Relaxed structures: Se2Cl

In Se2Cl, every Cl atom was replaced by F, Br or I. Each began in the structure of Se2Cl, and the atoms and the lattice relaxed within its symmetry.

Se2Cl (C2/m), relaxed in rev-vdW-DF2 (Quantum ESPRESSO):
{"group": "C2/m", "cell": {"a": 12.602, "b": 3.599, "c": 7.602, "beta": 117.17}, "sites": [["Cl", "4i", 0.1934, 0, 0.6678], ["Se", "4i", 0.0484, 0, 0.185], ["Se", "4i", 0.075, 0.5, 0.7641]]}

Se2Cl (C2/m), relaxed in vdW-DF3-opt1 (Quantum ESPRESSO):
{"group": "C2/m", "cell": {"a": 12.436, "b": 3.577, "c": 7.554, "beta": 117.55}, "sites": [["Cl", "4i", 0.1941, 0, 0.6656], ["Se", "4i", 0.0495, 0, 0.1862], ["Se", "4i", 0.0753, 0.5, 0.7636]]}

Se2Cl (C2/m), relaxed in LDA (VASP):
{"group": "C2/m", "cell": {"a": 12.16, "b": 3.534, "c": 7.455, "beta": 117.37}, "sites": [["Cl", "4i", 0.1935, 0, 0.6598], ["Se", "4i", 0.0512, 0, 0.1869], ["Se", "4i", 0.0749, 0.5, 0.7609]]}

Se2F (C2/m), relaxed in rev-vdW-DF2 (Quantum ESPRESSO) (doubtful):
{"group": "C2/m", "cell": {"a": 10.966, "b": 3.444, "c": 7.604, "beta": 124.14}, "sites": [["F", "4i", 0.1943, 0, 0.7002], ["Se", "4i", 0.0613, 0, 0.2032], ["Se", "4i", 0.0855, 0.5, 0.7654]]}

Se2F (C2/m), relaxed in vdW-DF3-opt1 (Quantum ESPRESSO):
{"group": "C2/m", "cell": {"a": 10.834, "b": 3.427, "c": 7.551, "beta": 125.06}, "sites": [["F", "4i", 0.1968, 0, 0.7003], ["Se", "4i", 0.0628, 0, 0.2065], ["Se", "4i", 0.0865, 0.5, 0.7658]]}

Se2F (C2/m), relaxed in LDA (VASP):
{"group": "C2/m", "cell": {"a": 10.605, "b": 3.381, "c": 7.537, "beta": 127.71}, "sites": [["F", "4i", 0.2096, 0, 0.7099], ["Se", "4i", 0.0663, 0, 0.2188], ["Se", "4i", 0.0882, 0.5, 0.7642]]}

Se2F (C2/m), relaxed in r2SCAN+D3(BJ) (GPAW):
{"group": "C2/m", "cell": {"a": 10.952, "b": 3.417, "c": 7.704, "beta": 125.06}, "sites": [["F", "4i", 0.1815, 0, 0.701], ["Se", "4i", 0.0652, 0, 0.1984], ["Se", "4i", 0.0766, 0.5, 0.7633]]}

Se2Br (C2/m), relaxed in rev-vdW-DF2 (Quantum ESPRESSO):
{"group": "C2/m", "cell": {"a": 13.206, "b": 3.679, "c": 7.637, "beta": 115.58}, "sites": [["Br", "4i", 0.1925, 0, 0.6674], ["Se", "4i", 0.0468, 0, 0.1806], ["Se", "4i", 0.0695, 0.5, 0.7638]]}

Se2Br (C2/m), relaxed in LDA (SIESTA):
{"group": "C2/m", "cell": {"a": 12.588, "b": 3.674, "c": 7.587, "beta": 117.41}, "sites": [["Br", "4i", 0.199, 0, 0.6599], ["Se", "4i", 0.0507, 0, 0.1881], ["Se", "4i", 0.074, 0.5, 0.7632]]}

Se2I (C2/m), relaxed in rev-vdW-DF2 (Quantum ESPRESSO):
{"group": "C2/m", "cell": {"a": 14.055, "b": 3.823, "c": 7.684, "beta": 114.19}, "sites": [["I", "4i", 0.1901, 0, 0.6759], ["Se", "4i", 0.0458, 0, 0.1756], ["Se", "4i", 0.0611, 0.5, 0.7647]]}

Se2I (C2/m), relaxed in LDA (SIESTA):
{"group": "C2/m", "cell": {"a": 13.417, "b": 3.832, "c": 7.567, "beta": 116.23}, "sites": [["I", "4i", 0.1994, 0, 0.6739], ["Se", "4i", 0.0499, 0, 0.1871], ["Se", "4i", 0.0644, 0.5, 0.7638]]}

Se2Br (C2/m), held on the lattice of Se2Cl, relaxed in rev-vdW-DF2 (Quantum ESPRESSO):
{"group": "C2/m", "cell": {"a": 12.604, "b": 3.599, "c": 7.603, "beta": 117.15}, "sites": [["Br", "4i", 0.1993, 0, 0.6608], ["Se", "4i", 0.0492, 0, 0.1836], ["Se", "4i", 0.0743, 0.5, 0.7664]]}

Se2Br (C2/m), held on the lattice of Se2Cl, relaxed in LDA (SIESTA):
{"group": "C2/m", "cell": {"a": 12.05, "b": 3.604, "c": 7.585, "beta": 120.76}, "sites": [["Br", "4i", 0.2079, 0, 0.6618], ["Se", "4i", 0.0502, 0, 0.1922], ["Se", "4i", 0.0838, 0.5, 0.7736]]}
